Crystal record: Ba4Zn2Al (R-3m)

Ba4Zn2Al was built from Ca4Zn2Al (R-3m) by replacing Ca by Ba.

How was it computed?
The geometry is from r2SCAN (our DFT code, 500 eV cutoff) under symmetry constraints. Values from the hybrid HSE06 (our DFT code), PBEsol (our DFT code) and the machine-learned potential MACE-MPA-0 follow a separate relaxation.

Computing times, on virtual CPUs of a shared AMD EPYC server
Method | k-points | One run
r2SCAN (our DFT code) | 9×9×9 | 1.9 min on 1 CPU
r2SCAN (GPAW) | 9×9×9 | not given
PBEsol (our DFT code) | 9×9×9 | 64 s on 1 CPU
r2SCAN+SOC (our DFT code) | 9×9×9 | 4.2 min on 2 CPUs
mBEEF (VASP) | 9×9×9 | not given
HSE06 (our DFT code) | 7×7×7 | 48 s on 12 CPUs
MACE-MPA-0 | n/a | under 1 s on 1 CPU
One run is the wall time to compute the 7-atom cell from scratch, at fixed geometry with those k-points, plus any analysis of its bands, orbitals and charges, which differs between methods.

HSE06 tends to make a metal's bands too wide and its moments too large, so a GGA is often nearer to measurement. The density of states is a broadened average over interpolated bands, and can be 20% or more from the value at the Fermi level itself.

What does the calculation predict?
Property | Method and value
Formation energy (eV/atom) | r2SCAN gives −0.106, HSE06 gives −0.090, PBEsol gives −0.070, MACE-MPA-0 gives −0.080
Volume per atom (Å³) | r2SCAN gives 39.40, HSE06 gives 40.41, PBEsol gives 36.69, MACE-MPA-0 gives 39.36
Bulk modulus (GPa) | HSE06 gives 15, PBEsol gives 17, MACE-MPA-0 gives 19
Density of states at E_F (states/eV per atom) | r2SCAN gives 0.86, HSE06 gives 0.74, PBEsol gives 0.92
Shear modulus (GPa) | HSE06 gives 10, PBEsol gives 11, MACE-MPA-0 gives 11
Debye temperature from elasticity (K) | HSE06 gives 151, PBEsol gives 156, MACE-MPA-0 gives 157

It has no band gap in r2SCAN. It has none in HSE06 either.

What is known of its stability?
At 0 K, PBEsol finds no imaginary vibration at the zone centre, though MACE-MPA-0 finds a vibration that is very soft or unstable.

Where are the atoms?
{"space_group": "R-3m (No. 166, hexagonal axes)", "abc_angstrom": [5.804, 5.804, 28.366], "angles": [90, 90, 120], "sites": [["Al", "3a", 0, 0, 0], ["Ba", "6c", 0, 0, 0.1232], ["Ba", "6c", 0, 0, 0.3754], ["Zn", "6c", 0, 0, 0.2534]]}